HfTiAu10Zn8 (I4/mmm)

HfTiAu10Zn8 was built from HfAu5Zn4 (P4/mmm) by replacing 50% of the Hf by Ti in an ordered pattern.

We optimised the atoms and lattice with plane-wave r2SCAN in VASP, keeping the symmetry. For comparison we relaxed it with PBEsol (VASP) and the machine-learned potential MACE-MPA-0.

Computing times, on virtual CPUs of a shared AMD EPYC server
Method | k-points | One run
r2SCAN (VASP) | 7×7×7 | not given
PBEsol (VASP) | 7×7×7 | not given
MACE-MPA-0 | n/a | under 1 s on 1 CPU
PBEsol+DMFT (w2dynamics) | 8×8×8 | 24 min on 16 CPUs
One run is the wall time to compute the 20-atom cell from scratch, at fixed geometry with those k-points, plus any analysis of its bands, orbitals and charges, which differs between methods. DMFT's k-points and times are for primitive cells, which can have fewer atoms, and one run covers its bands and all the iterations of its loop.

r2SCAN tends to overstate a metal's moments. The density of states is a broadened average over interpolated bands, and can be 20% or more from the value at the Fermi level itself. The spins were started parallel, and another order may lie lower.

Formation energy (eV/atom): r2SCAN gives −0.298, PBEsol gives −0.289, MACE-MPA-0 gives −0.267
Spin moment per atom (μB): r2SCAN gives 0.08, PBEsol gives 0.06
Volume per atom (Å³): r2SCAN gives 16.15, PBEsol gives 15.80, MACE-MPA-0 gives 16.65
Bulk modulus (GPa): MACE-MPA-0 gives 118
Density of states within 0.4 eV of E_F (states/eV per atom): r2SCAN gives 0.32, PBEsol gives 0.39

It has no band gap in r2SCAN. With 10×10×10 k-points in place of 7×7×7, r2SCAN converged to another spin state. In Quantum ESPRESSO, PBEsol converged to another spin state. Dynamical mean-field theory (PBEsol+DMFT in w2dynamics; U = 3.7 eV and J = 0.57 eV on Ti d) describes the paramagnet at 600 K. Such results depend on U and J. The paramagnet is a metal whose quasiparticles are damped, so its mass enhancement is rough. It has a mass enhancement of 1.4 and unscreened d moments of up to 0.8 μB.

At 0 K, MACE-MPA-0 finds no imaginary vibration in a supercell of 80 atoms.

data_HfTiAu10Zn8
_symmetry_space_group_name_H-M 'I4/mmm'
_symmetry_Int_Tables_number 139
_cell_length_a 4.415
_cell_length_b 4.415
_cell_length_c 33.138
_cell_angle_alpha 90
_cell_angle_beta 90
_cell_angle_gamma 90
loop_
_atom_site_label
_atom_site_fract_x
_atom_site_fract_y
_atom_site_fract_z
Zn1 0 0 0.1042
Zn2 0 0 0.3954
Zn3 0 0 0.2015
Zn4 0 0 0.2986
Ti1 0 0 0
Hf1 0 0 0.5
Au1 0 0.5 0.25
Au2 0 0.5 0.0555
Au3 0 0.5 0.1529